Na2InAsIBr5 (P1)

This crystal was derived from Na2InBiI6 (R3) by replacing Bi by Sb, then replacing 83.3% of the I by Br in an ordered pattern, then replacing Sb by As.

Method
r2SCAN: meta-GGA DFT (our DFT code), gave the structure
HSE06: hybrid DFT (VASP), at the r2SCAN geometry
PBEsol: plane-wave DFT (our DFT code), relaxed for itself

Computing times, on virtual CPUs of a shared AMD EPYC server
Method | k-points | One run
r2SCAN (our DFT code) | 4×4×4 | 2.3 min on 1 CPU
PBEsol (our DFT code) | 4×4×4 | 89 s on 1 CPU
mBEEF (VASP) | 4×4×4 | not given
MS2 (GPAW) | 4×4×4 | not given
r2SCANh (VASP) | 2×2×2 | not given
HSE06 (VASP) | 2×2×2 | not given
One run is the wall time to compute the 10-atom cell from scratch, at fixed geometry with those k-points, plus any analysis of its bands, orbitals and charges, which differs between methods.

Spin-orbit coupling is left out of the properties listed below, though the crystal holds I. The formation energy's elemental references include the Br2 molecule and the I2 molecule.

Structure
The crystal is triclinic (P1). Its primitive cell in POSCAR format:
Na2InAsIBr5
1.0
3.8283 2.1978 6.9519
-3.5727 2.1582 6.8247
0.0933 -4.2805 6.8643
Na In Br I As
2 1 5 1 1
Direct
0.9748 0.0009 0.0114
0.53 0.5237 0.5121
0.8436 0.7876 0.8181
0.9604 0.238 0.5561
0.2401 0.5674 0.9476
0.559 0.9575 0.2271
0.121 0.7065 0.3833
0.6843 0.399 0.1255
0.3908 0.1151 0.7154
0.3204 0.3284 0.3277

As has 5 Br at 2.64 to 2.77 and 1 I at 2.81 Å.

Properties
Band gap (eV): r2SCAN gives 1.47, HSE06 gives 1.87, PBEsol gives 1.05
Formation energy (eV/atom): r2SCAN gives −1.085, PBEsol gives −0.990
Volume per atom (Å³): r2SCAN gives 32.88, PBEsol gives 31.97
Bulk modulus (GPa): PBEsol gives 18
Harmonic-mean hole mass (m_e): r2SCAN gives 0.34, PBEsol gives 0.25
Mean electronic permittivity: r2SCAN gives 5.29

In r2SCAN the valence edge is mainly Br p and In s.

Stability
At 0 K, r2SCAN finds a vibration that is very soft or unstable, though PBEsol finds no imaginary vibration at the zone centre.